Crystal record: Hf2Zr2C3 (P-1)

The starting structure is a calculated one from the Alexandria database (agm005551620).

Structure relaxed by r2SCAN in our DFT code. Relaxed separately: PBEsol (our DFT code) and the machine-learned potential MACE-MPA-0.

Computing times, on virtual CPUs of a shared AMD EPYC server
Method | k-points | One run
r2SCAN (our DFT code) | 11×7×6 | 3 min on 1 CPU
r2SCAN (VASP) | 11×7×6 | not given
PBEsol (our DFT code) | 11×7×6 | 83 s on 1 CPU
MS-B86bl (VASP) | 11×7×6 | not given
r2SCAN+SOC (our DFT code) | 11×7×6 | 3.1 min on 4 CPUs
HSE06 (our DFT code) | 10×7×6 | 3.6 min on 6 CPUs
MACE-MPA-0 | n/a | under 1 s on 1 CPU
One run is the wall time to compute the 7-atom cell from scratch, at fixed geometry with those k-points, plus any analysis of its bands, orbitals and charges, which differs between methods.

To within 0.02 Å, the relaxed crystal has the higher symmetry C2/m. In a test of crystals so near a higher symmetry, about one in twenty had stopped over 1 meV per atom short of its minimum. The formation energy's elemental references include diamond-cubic C. The density of states is a broadened average over interpolated bands, and can be 20% or more from the value at the Fermi level itself.

Property | r2SCAN | PBEsol | MACE-MPA-0
Formation energy (eV/atom) | −0.998 | −0.892 | −0.873
Volume per atom (Å³) | 14.61 | 14.25 | 14.57
Bulk modulus (GPa) | n/a | 187 | 193
Density of states at E_F (states/eV per atom) | 0.32 | 0.34 | n/a
Shear modulus (GPa) | n/a | 136 | 117
Debye temperature from elasticity (K) | n/a | 511 | 478
Highest phonon at Γ (cm⁻¹) | n/a | 637 | 597

It has no band gap in r2SCAN, and the states at the Fermi level are mainly Zr d and Hf d. It has none in HSE06 either.

At 0 K, PBEsol finds no imaginary vibration at the zone centre.

{"space_group": "P-1 (No. 2)", "abc_angstrom": [3.314, 5.702, 5.734], "angles": [80.87, 89.99, 73.11], "sites": [["C", "1a", 0, 0, 0], ["C", "2i", 0.2506, 0.4986, 0.7506], ["Zr", "2i", 0.1329, 0.7342, 0.3681], ["Hf", "2i", 0.374, 0.2518, 0.11]]}